Relaxed structures from a DFT study of S on O's site in GeO2 (P42/mnm)

They can include metastable forms and reference structures, such as a clean host or a free molecule. Learned potentials proposed many of the starting structures, and made any amorphous part.

A periodic cell (Ge32O63S), relaxed in r2SCAN:
96
Lattice="0 8.8233 -5.7402 8.8233 0 -5.7402 -8.8233 0 -5.7402" pbc="T T T"
O 0.815 7.899 -15.766
Ge 0.002 4.432 -14.361
O -1.355 7.442 -14.349
Ge -0.009 8.821 -14.35
O 0.94 3.682 -12.967
O -0.875 5.267 -12.918
Ge -2.2 6.616 -12.911
Ge 2.208 6.62 -12.928
O -3.547 7.964 -12.92
O 0.86 7.97 -12.922
O 5.274 7.956 -12.924
S 1.038 1.519 -11.486
O -1.343 3.065 -11.488
Ge 0.023 4.426 -11.489
O 5.728 5.745 -11.488
O -3.073 5.77 -11.488
O 1.342 5.795 -11.489
O -5.775 7.5 -11.488
O -1.343 7.475 -11.488
O 3.076 7.47 -11.488
Ge -0.007 8.815 -11.488
Ge 4.407 8.82 -11.489
Ge -2.206 2.191 -10.053
O -3.534 3.561 -10.06
O -5.268 5.273 -10.066
O -0.875 5.266 -10.059
Ge -6.611 6.614 -10.053
Ge -2.2 6.616 -10.065
O -3.546 7.964 -10.056
O 0.861 7.97 -10.054
O 5.273 7.956 -10.053
O -0.978 0.741 -10.019
Ge 2.316 2.269 -9.968
O 5.292 3.57 -10.037
O 0.94 3.682 -10.009
O 3.552 5.268 -10.039
Ge 2.208 6.62 -10.048
Ge 6.575 6.575 -10.023
O -5.713 3.073 -8.682
O -3.088 1.366 -8.612
O 1.345 1.363 -8.585
O 5.736 1.367 -8.624
O -1.317 3.04 -8.631
O 3.11 3.073 -8.555
Ge -4.397 4.422 -8.633
Ge 0.002 4.432 -8.615
Ge 4.427 4.423 -8.603
O -7.473 5.778 -8.629
O -3.083 5.756 -8.641
O 1.349 5.779 -8.607
O 5.74 5.757 -8.595
O -1.354 7.441 -8.626
O -5.753 7.482 -8.623
O 3.07 7.482 -8.613
Ge -4.401 8.819 -8.614
Ge -0.009 8.821 -8.628
Ge 4.422 8.819 -8.622
Ge -6.508 2.269 -7.269
O -0.874 0.847 -7.178
O 3.549 0.848 -7.18
O -5.247 0.862 -7.194
Ge -2.202 2.209 -7.187
Ge 2.192 2.195 -7.16
Ge 6.618 2.191 -7.182
O -3.531 3.57 -7.199
O 0.867 3.566 -7.177
O 5.291 3.562 -7.176
O -5.271 5.269 -7.198
O -0.882 5.252 -7.185
O 3.556 5.273 -7.171
Ge -2.249 6.574 -7.213
Ge 2.213 6.614 -7.183
O 0.817 7.901 -7.21
Ge -4.397 0.004 -5.748
O 1.33 1.343 -5.748
O -3.068 1.36 -5.748
O 5.741 1.353 -5.748
O -5.68 3.082 -5.747
O -1.34 3.059 -5.748
O 3.07 3.055 -5.749
Ge -4.4 4.421 -5.748
Ge 0.001 4.406 -5.749
Ge 4.422 4.406 -5.748
O 1.336 5.768 -5.748
O -1.417 7.362 -5.748
Ge -0.135 8.584 -5.748
O -0.874 0.847 -4.318
O 3.548 0.848 -4.317
O -5.247 0.862 -4.302
Ge -2.202 2.209 -4.309
Ge 2.193 2.196 -4.337
O 0.867 3.566 -4.319
O -0.882 5.252 -4.311
O 1.345 1.363 -2.911
O -1.317 3.04 -2.865
O -0.977 0.741 -1.477

A periodic cell (Ge32O63S, charge +2), relaxed in r2SCAN:
96
Lattice="0 8.8233 -5.7402 8.8233 0 -5.7402 -8.8233 0 -5.7402" pbc="T T T"
O 0.866 8.022 -15.812
O 1.32 5.816 -14.382
O -1.33 7.455 -14.355
O 0.927 3.696 -12.999
O -0.904 5.284 -12.972
Ge -2.201 6.647 -12.915
Ge 2.211 6.614 -12.928
O 5.292 7.947 -12.885
O -3.538 7.98 -12.936
O 0.878 7.976 -12.91
Ge -0.046 4.5 -11.587
O -1.324 3.027 -11.518
Ge -4.406 4.424 -11.483
O -3.037 5.769 -11.481
O 1.336 5.759 -11.476
O 5.723 5.765 -11.468
O -1.304 7.45 -11.478
O -5.734 7.471 -11.478
O 3.068 7.459 -11.482
Ge 8.599 8.649 -11.458
Ge -4.348 8.776 -11.493
Ge 0.008 8.819 -11.471
Ge 4.387 8.821 -11.465
S 0.98 1.803 -11.267
O 0.831 3.265 -10.411
Ge -2.256 2.198 -10.051
O -3.52 3.583 -10.062
O -0.817 5.201 -10.054
O -5.268 5.273 -10.055
Ge -6.603 6.627 -10.053
Ge -2.175 6.62 -10.05
O -1.001 0.767 -9.996
O 5.289 3.563 -10.019
O 3.542 5.261 -10.037
Ge 2.207 6.618 -10.046
Ge 6.568 6.597 -10.01
O -3.495 7.944 -10.04
O 0.875 7.973 -10.025
O 5.256 7.974 -10.03
Ge 2.6 2.15 -9.915
O -5.689 3.076 -8.671
Ge 0.013 0.008 -8.592
O 5.739 1.349 -8.617
O -3.12 1.389 -8.592
O 1.399 1.373 -8.588
O -1.3 3.029 -8.642
Ge -4.385 4.434 -8.625
Ge 4.446 4.461 -8.595
O 1.326 5.708 -8.627
O -3.052 5.755 -8.635
O 5.737 5.787 -8.588
O -1.304 7.42 -8.595
O -5.734 7.467 -8.613
O 3.041 7.467 -8.595
Ge -4.35 8.756 -8.574
O 3.097 3.124 -8.534
Ge -0.087 4.449 -8.533
Ge -6.507 2.333 -7.251
O 3.562 0.842 -7.179
O -0.861 0.85 -7.171
Ge -2.203 2.201 -7.173
Ge 6.582 2.202 -7.19
O -3.502 3.591 -7.193
O 0.853 3.563 -7.189
O 5.288 3.578 -7.171
O -5.279 5.252 -7.187
O 3.552 5.282 -7.164
Ge -2.253 6.578 -7.191
Ge 2.207 6.611 -7.163
O -5.315 0.847 -7.135
Ge 2.196 2.189 -7.133
O -0.909 5.257 -7.138
O 0.878 8.036 -7.119
O -3.068 1.35 -5.739
O 1.329 1.351 -5.725
O 5.724 1.354 -5.743
O -5.606 3.046 -5.726
O -1.333 3.048 -5.741
O 3.071 3.06 -5.739
Ge -4.369 4.436 -5.739
Ge -0.004 4.403 -5.729
O 1.315 5.788 -5.745
O -1.411 7.361 -5.732
O -5.181 0.75 -4.289
O -0.866 0.837 -4.296
O 3.52 0.847 -4.296
Ge -2.191 2.203 -4.302
Ge 2.196 2.208 -4.316
O 0.879 3.575 -4.321
O -0.899 5.252 -4.318
Ge 0.01 0.017 -2.861
Ge 4.383 0.014 -2.866
O 1.34 1.403 -2.852
O -1.319 3.035 -2.864
Ge -0.009 4.435 -2.919
O -0.953 0.776 -1.438

A periodic cell (Ge32O63S, charge +1, atomic moments summing to 0.7 μB), relaxed in r2SCAN:
96
Lattice="0 8.8233 -5.7402 8.8233 0 -5.7402 -8.8233 0 -5.7402" pbc="T T T"
O 0.79 7.902 -15.778
O -1.363 7.463 -14.352
O 3.048 7.499 -14.365
O 0.898 3.588 -12.926
O -0.858 5.269 -12.915
Ge -2.192 6.632 -12.904
Ge 2.208 6.622 -12.922
O 5.258 7.944 -12.92
O -3.556 7.965 -12.915
O 0.857 7.964 -12.917
O -1.295 3.032 -11.481
O 3.107 3.112 -11.481
Ge -4.402 4.423 -11.481
Ge 0.01 4.44 -11.481
O -3.051 5.773 -11.481
O 1.355 5.768 -11.481
O 7.35 7.354 -11.481
O -5.795 7.534 -11.481
O -1.339 7.486 -11.481
O 3.065 7.474 -11.482
Ge 8.574 8.581 -11.481
Ge -0.004 8.821 -11.481
Ge 4.406 8.818 -11.482
O -3.528 3.57 -10.064
O -5.255 5.299 -10.064
Ge -2.193 6.632 -10.059
O -0.918 0.796 -10.039
Ge -2.212 2.208 -10.048
O 0.898 3.59 -10.036
O 5.274 3.559 -10.027
O -0.858 5.269 -10.047
O 3.559 5.276 -10.027
Ge -6.618 6.612 -10.048
Ge 2.208 6.622 -10.041
Ge 6.56 6.561 -10.008
O 5.258 7.944 -10.042
O -3.556 7.965 -10.047
O 0.856 7.964 -10.046
Ge 2.339 2.346 -9.915
O -5.711 3.116 -8.713
Ge 0.001 0.002 -8.6
O -3.069 1.355 -8.615
O 1.367 1.369 -8.586
O 5.755 1.355 -8.608
O -1.327 3.051 -8.624
Ge -4.384 4.441 -8.634
Ge -0.002 4.419 -8.605
Ge 4.44 4.441 -8.588
O -7.469 5.753 -8.613
O -3.07 5.754 -8.646
O 1.354 5.754 -8.609
O 5.753 5.754 -8.576
O -1.364 7.463 -8.611
O 3.048 7.499 -8.598
O 3.113 3.116 -8.509
Ge -6.483 2.344 -7.307
O -5.23 0.904 -7.188
O -0.86 0.859 -7.177
O 3.557 0.86 -7.17
Ge -2.203 2.21 -7.182
Ge 6.611 2.208 -7.174
O -3.55 3.559 -7.196
O 0.857 3.558 -7.17
O 5.296 3.57 -7.159
O -5.265 5.276 -7.196
O -0.879 5.261 -7.18
O 3.569 5.299 -7.159
Ge -2.264 6.561 -7.215
Ge 2.205 6.612 -7.175
O 0.789 7.902 -7.185
Ge 2.195 2.196 -7.142
Ge -4.383 0.012 -5.741
S -7.531 1.26 -5.741
O 1.336 1.337 -5.741
O 5.763 1.34 -5.741
O -3.054 1.356 -5.741
O -1.351 3.067 -5.742
O 3.067 3.069 -5.741
Ge -4.398 4.427 -5.741
Ge -0.007 4.408 -5.741
O -3.095 5.729 -5.741
O 1.34 5.763 -5.741
O -5.231 0.903 -4.295
O -0.859 0.859 -4.306
O 3.558 0.86 -4.312
Ge -2.202 2.211 -4.301
Ge 2.195 2.196 -4.341
O 0.857 3.558 -4.312
O -0.88 5.26 -4.302
Ge -4.405 0 -2.865
Ge 0.001 0.002 -2.883
Ge 4.419 0 -2.877
O 1.368 1.368 -2.896
O -1.327 3.05 -2.858
Ge -0.001 4.419 -2.877
O -0.918 0.796 -1.443

A periodic cell (Ge32O63S, charge +2), relaxed in r2SCAN:
96
Lattice="0 8.8233 -5.7402 8.8233 0 -5.7402 -8.8233 0 -5.7402" pbc="T T T"
O 1.101 8.185 -15.793
O 1.324 5.811 -14.381
O -1.275 7.445 -14.384
O 0.886 3.492 -12.9
O -0.84 5.247 -12.921
Ge -2.17 6.628 -12.92
Ge 2.206 6.624 -12.922
O -3.51 7.986 -12.935
O 0.874 7.992 -12.929
O 5.307 7.971 -12.909
O -1.316 3.022 -11.487
O 3.017 3.01 -11.47
Ge -4.413 4.444 -11.498
Ge 0.004 4.413 -11.48
Ge 4.41 4.422 -11.481
O -3.055 5.776 -11.501
O 1.343 5.755 -11.496
O 5.732 5.754 -11.489
O -5.706 7.459 -11.503
O -1.317 7.467 -11.492
O 3.08 7.457 -11.489
Ge -4.341 8.822 -11.481
Ge 4.404 8.815 -11.485
O -3.535 3.589 -10.072
O -5.242 5.259 -10.052
O -0.867 5.252 -10.052
O 3.529 5.255 -10.054
Ge -2.19 6.614 -10.067
Ge 2.205 6.616 -10.056
O 0.878 7.966 -10.077
O -0.994 0.813 -9.982
Ge -2.256 2.253 -10.032
O 0.849 3.545 -10.042
O 5.248 3.568 -10.047
Ge -6.513 6.567 -10.05
Ge 6.578 6.57 -10.025
O -3.523 7.965 -10.047
O 5.286 7.963 -10.047
Ge 2.226 2.305 -9.912
O -5.703 3.099 -8.698
Ge 0.018 8.786 -8.659
Ge -0.031 0.064 -8.554
O -3.107 1.391 -8.606
O 5.718 1.397 -8.627
O -1.346 3.065 -8.604
O 7.46 3.101 -8.624
Ge -4.372 4.43 -8.617
Ge -0.009 4.419 -8.599
Ge 4.403 4.451 -8.61
O 1.345 5.745 -8.633
O -3.074 5.753 -8.634
O 5.753 5.771 -8.59
O -5.7 7.44 -8.603
O -1.363 7.46 -8.629
O 3.053 7.486 -8.611
Ge -4.379 8.82 -8.598
Ge 4.42 8.818 -8.622
O 1.303 1.413 -8.513
O 3.091 3.09 -8.544
Ge -6.462 2.306 -7.301
O -5.232 0.885 -7.18
O 3.553 0.851 -7.17
Ge -2.217 2.221 -7.171
Ge 6.553 2.284 -7.206
O -3.574 3.55 -7.169
O 0.874 3.592 -7.154
O 5.261 3.596 -7.175
O -5.302 5.229 -7.185
O -0.873 5.27 -7.174
O 3.53 5.288 -7.176
Ge -2.236 6.567 -7.213
Ge 2.158 6.63 -7.192
O 0.727 7.884 -7.227
O -0.903 0.855 -7.149
Ge 2.21 2.219 -7.122
Ge 8.297 0.075 -5.858
O 5.792 1.331 -5.755
Ge -0.002 0.005 -5.742
O -3.064 1.368 -5.733
O 1.334 1.355 -5.725
O -1.347 3.073 -5.741
O 3.082 3.069 -5.729
Ge -0.003 4.422 -5.734
O 1.331 5.812 -5.709
O -1.385 7.386 -5.733
S -7.362 0.616 -5.404
O -5.239 0.853 -4.278
O -0.849 0.862 -4.308
O 3.556 0.854 -4.315
Ge -2.201 2.221 -4.308
Ge 2.205 2.195 -4.327
O 0.873 3.561 -4.298
O -0.877 5.262 -4.309
Ge 0.002 4.409 -2.882
O 1.386 1.343 -2.844
O -0.956 0.917 -1.591

A periodic cell (Ge32O63S), relaxed in r2SCAN:
96
Lattice="0 8.8233 -5.7402 8.8233 0 -5.7402 -8.8233 0 -5.7402" pbc="T T T"
O 0.76 7.864 -15.761
Ge 0.001 4.43 -14.354
O 3.051 7.505 -14.362
O -1.368 7.46 -14.343
O 0.906 3.624 -12.945
O -0.865 5.27 -12.908
Ge -2.201 6.626 -12.9
Ge 2.21 6.623 -12.923
O 5.262 7.948 -12.917
O -3.556 7.96 -12.907
O 0.854 7.962 -12.915
O -1.3 3.034 -11.482
O 3.116 3.124 -11.481
Ge -4.41 4.418 -11.481
Ge 0.023 4.417 -11.481
O -3.061 5.762 -11.481
O 1.355 5.774 -11.481
O 7.366 7.372 -11.482
O -5.787 7.52 -11.481
O -1.341 7.484 -11.481
O 3.067 7.479 -11.481
Ge 8.609 8.626 -11.481
Ge -0.007 8.818 -11.481
O -3.533 3.565 -10.06
O -5.26 5.294 -10.06
O -0.865 5.27 -10.055
Ge -2.2 6.626 -10.062
O -3.556 7.96 -10.055
O -0.954 0.773 -10.021
Ge -2.2 2.205 -10.047
Ge 2.306 2.314 -9.954
O 0.906 3.624 -10.017
O 5.281 3.564 -10.028
O 3.563 5.284 -10.028
Ge -6.623 6.626 -10.047
Ge 2.21 6.623 -10.04
Ge 6.57 6.571 -10.011
O 5.262 7.948 -10.045
O 0.854 7.962 -10.048
O -5.727 3.103 -8.69
Ge -4.393 0.003 -8.614
Ge -0.001 0.001 -8.606
O -3.063 1.362 -8.617
O 1.36 1.36 -8.585
O 5.759 1.362 -8.605
O -1.323 3.056 -8.621
Ge -4.394 4.432 -8.63
Ge 0.001 4.43 -8.609
Ge 4.429 4.432 -8.592
O -7.461 5.756 -8.615
O -3.072 5.751 -8.643
O 1.361 5.757 -8.608
O 5.75 5.752 -8.58
O -1.367 7.46 -8.62
O 3.051 7.505 -8.601
O 3.097 3.103 -8.532
Ge -6.517 2.313 -7.268
O -5.186 0.919 -7.212
O -0.861 0.857 -7.175
O 3.559 0.861 -7.171
Ge -2.202 2.212 -7.182
Ge 6.623 2.204 -7.176
O -3.543 3.564 -7.194
O 0.859 3.559 -7.172
O 5.29 3.565 -7.162
O -5.26 5.284 -7.194
O -0.876 5.265 -7.178
O 3.563 5.294 -7.163
Ge -2.254 6.571 -7.212
Ge 2.2 6.626 -7.176
O 0.762 7.866 -7.201
Ge 2.192 2.193 -7.15
Ge -4.409 0.028 -5.741
Ge 4.408 0.002 -5.741
S -7.489 1.238 -5.741
O 1.335 1.336 -5.741
O 5.758 1.348 -5.741
O -3.047 1.356 -5.741
O -1.347 3.07 -5.741
O 3.062 3.065 -5.741
Ge -4.397 4.428 -5.741
Ge 0 4.409 -5.742
O -3.087 5.737 -5.741
O 1.347 5.757 -5.741
O -5.186 0.92 -4.271
O -0.861 0.857 -4.307
O 3.559 0.862 -4.311
Ge -2.202 2.212 -4.299
Ge 2.191 2.193 -4.332
O 0.858 3.559 -4.311
O -0.876 5.265 -4.305
Ge -4.393 0.003 -2.869
Ge -0.001 0 -2.877
O 1.36 1.36 -2.898
O -1.322 3.056 -2.861
O -0.954 0.773 -1.462

A periodic cell (Ge78O155S), relaxed in r2SCAN:
234
Lattice="0 13.235 2.8701 -13.235 0 2.8701 8.8233 4.4117 11.4803" pbc="T T T"
O -5.27 0.854 1.435
Ge -2.204 2.193 1.438
O -0.865 5.281 1.433
O -0.966 0.746 1.468
O -7.471 1.356 2.868
O -3.086 1.366 2.882
O 1.357 1.364 2.907
O -1.323 3.05 2.861
O -10.092 3.104 2.87
O -5.754 3.066 2.868
Ge -8.794 4.439 2.87
Ge -4.406 4.411 2.867
Ge 0.003 4.441 2.88
O -7.465 5.77 2.87
O -3.065 5.759 2.868
O 1.348 5.801 2.889
O -5.758 7.472 2.87
O -1.353 7.476 2.869
Ge -4.427 8.807 2.87
Ge -0.007 8.817 2.871
O -3.103 10.134 2.871
O -1.437 11.771 2.87
Ge -0.149 12.987 2.871
O -9.641 0.874 4.322
Ge -6.613 2.212 4.306
Ge -2.2 2.211 4.304
Ge 2.194 2.198 4.341
O -7.944 3.574 4.319
O -3.545 3.56 4.303
O 0.868 3.567 4.314
O -9.667 5.286 4.318
O -5.268 5.272 4.303
O -0.863 5.276 4.31
Ge -11.02 6.631 4.313
Ge -6.608 6.623 4.31
Ge -2.21 6.619 4.301
Ge 2.214 6.634 4.313
O -7.954 7.968 4.307
O -3.563 7.956 4.31
O 0.859 7.974 4.309
O -9.67 9.688 4.309
O -5.278 9.672 4.311
O -0.875 9.669 4.311
Ge -6.614 11.026 4.311
Ge -2.264 10.971 4.339
O 0.804 12.289 4.338
O -3.56 12.363 4.311
Ge -10.91 2.287 4.398
O -12.302 3.683 4.355
O -5.749 3.066 5.739
O -1.341 3.066 5.739
Ge -4.407 4.412 5.738
Ge 0.007 4.415 5.74
O -7.462 5.776 5.748
O -3.064 5.758 5.736
O 1.352 5.767 5.743
O -10.16 7.493 5.746
O -5.758 7.474 5.747
O -1.349 7.477 5.736
O 3.071 7.486 5.747
Ge -8.813 8.826 5.743
Ge -4.426 8.808 5.748
Ge 0.001 8.822 5.744
O 1.363 10.15 5.748
O -11.892 10.165 5.739
O -7.471 10.171 5.745
O -10.192 11.911 5.74
O -5.755 11.887 5.744
O -1.365 11.852 5.75
Ge -8.811 13.238 5.739
Ge -4.411 13.239 5.745
O -10.121 3.092 5.813
O 3.067 3.064 5.751
Ge -8.788 4.448 5.755
O -3.089 10.147 5.767
Ge -0.007 13.231 5.75
Ge -6.612 2.209 7.172
Ge -2.202 2.207 7.173
O -7.944 3.571 7.184
O -3.55 3.552 7.171
O 0.863 3.556 7.178
O 5.27 3.551 7.174
O -9.667 5.29 7.184
O -5.269 5.269 7.174
O -0.854 5.271 7.171
O 3.552 5.268 7.175
Ge -6.609 6.622 7.19
Ge -2.203 6.617 7.163
Ge 2.209 6.619 7.177
O -7.956 7.97 7.181
O -3.556 7.958 7.178
O 0.859 7.961 7.177
O -9.672 9.688 7.176
O -5.274 9.676 7.183
O -0.859 9.676 7.179
O 3.562 9.686 7.177
Ge -11.026 11.015 7.177
Ge -6.612 11.03 7.178
Ge -2.206 11.027 7.187
Ge 2.208 11.028 7.171
O -7.962 12.372 7.173
O -3.555 12.377 7.178
O 0.855 12.373 7.179
O -5.275 14.094 7.177
O -0.862 14.087 7.182
O -5.755 3.06 8.605
O -1.344 3.066 8.609
O 3.069 3.063 8.615
Ge -8.819 4.417 8.614
Ge -4.411 4.405 8.604
Ge 0.004 4.413 8.607
Ge 4.415 4.413 8.609
O -7.471 5.765 8.618
O -3.066 5.751 8.587
O 1.353 5.76 8.611
O 5.74 5.775 8.602
O -5.75 7.476 8.618
O -1.346 7.472 8.6
O 3.075 7.474 8.607
Ge -8.815 8.828 8.615
Ge -4.404 8.825 8.613
Ge 0.004 8.823 8.608
Ge 4.42 8.824 8.611
O -7.473 10.177 8.612
O -3.061 10.175 8.613
O 1.352 10.171 8.605
O -10.176 11.893 8.605
O -5.757 11.892 8.611
O -1.345 11.892 8.612
O 3.066 11.889 8.604
Ge -8.811 13.231 8.616
Ge -4.41 13.242 8.61
Ge 0 13.234 8.616
Ge 4.411 13.237 8.609
O -7.47 14.587 8.614
O -3.062 14.589 8.608
O 1.343 14.582 8.633
O -3.556 3.547 10.041
O 0.865 3.549 10.042
O -5.274 5.26 10.038
O -0.852 5.267 10.038
O 3.557 5.264 10.045
Ge -2.218 6.605 10.009
Ge 2.216 6.619 10.042
Ge 6.62 6.604 10.046
O -7.951 7.972 10.047
O -3.543 7.975 10.038
O 0.882 7.979 10.036
O 5.281 7.965 10.043
O -5.272 9.686 10.042
O -0.843 9.698 10.038
O 3.559 9.681 10.043
Ge -6.614 11.034 10.046
Ge -2.199 11.043 10.044
Ge 2.214 11.031 10.034
O -7.963 12.376 10.046
O -3.548 12.388 10.04
O 0.864 12.377 10.046
O 5.264 12.369 10.038
O -9.679 14.092 10.049
O -5.268 14.097 10.044
O -0.855 14.096 10.047
O 3.547 14.087 10.043
Ge -6.609 6.621 10.054
Ge 2.21 15.443 10.057
O -3.054 5.771 11.443
O -1.296 7.501 11.407
Ge -4.42 4.404 11.471
Ge 0.015 4.404 11.472
Ge 4.41 4.406 11.482
O 1.358 5.76 11.473
O 5.749 5.76 11.482
O -5.732 7.459 11.493
O 3.079 7.474 11.476
O 7.484 7.478 11.482
Ge 4.423 8.821 11.478
Ge -4.406 8.851 11.473
Ge 0.037 8.855 11.466
O -7.471 10.171 11.477
O -3.063 10.21 11.464
O 1.364 10.183 11.474
O 5.755 10.175 11.476
O -5.757 11.891 11.477
O -1.336 11.901 11.479
O 3.066 11.884 11.474
Ge -4.408 13.237 11.477
Ge 0.007 13.239 11.481
Ge 4.398 13.217 11.474
O -7.476 14.583 11.475
O -3.06 14.584 11.478
O 1.35 14.584 11.485
O 5.734 14.556 11.453
Ge -2.086 6.696 12.822
O -5.378 5.157 12.883
O -0.816 5.283 12.896
Ge 2.213 6.622 12.91
O 0.881 7.983 12.901
O 5.279 7.965 12.915
O -3.477 8.092 12.868
O -5.275 9.691 12.917
O -0.843 9.696 12.902
O 3.556 9.681 12.913
Ge -6.616 11.03 12.912
Ge -2.197 11.041 12.911
Ge 2.216 11.033 12.911
Ge 6.615 11.028 12.91
O -3.549 12.381 12.911
O 0.87 12.379 12.916
O 5.261 12.367 12.911
O -5.271 14.088 12.909
O -0.847 14.1 12.916
O 3.545 14.083 12.911
O 7.951 14.08 12.909
Ge -6.617 15.435 12.902
Ge -2.202 15.439 12.912
Ge 2.211 15.437 12.919
Ge 6.561 15.379 12.882
O 5.264 16.773 12.913
O -5.764 11.894 14.347
Ge -4.41 13.233 14.345
O -3.047 14.561 14.341
O -5.777 16.261 14.341
S -3.343 5.912 14.353
Ge -4.385 8.844 14.351
O -3.057 10.208 14.352
O -1.335 11.896 14.352
Ge 0.007 13.237 14.351
O 1.351 14.583 14.354
O -1.351 16.304 14.353
O 3.066 16.294 14.354
O -3.552 12.384 15.787
Ge -2.201 15.426 15.781
O -3.608 16.7 15.754
O 0.863 16.781 15.787
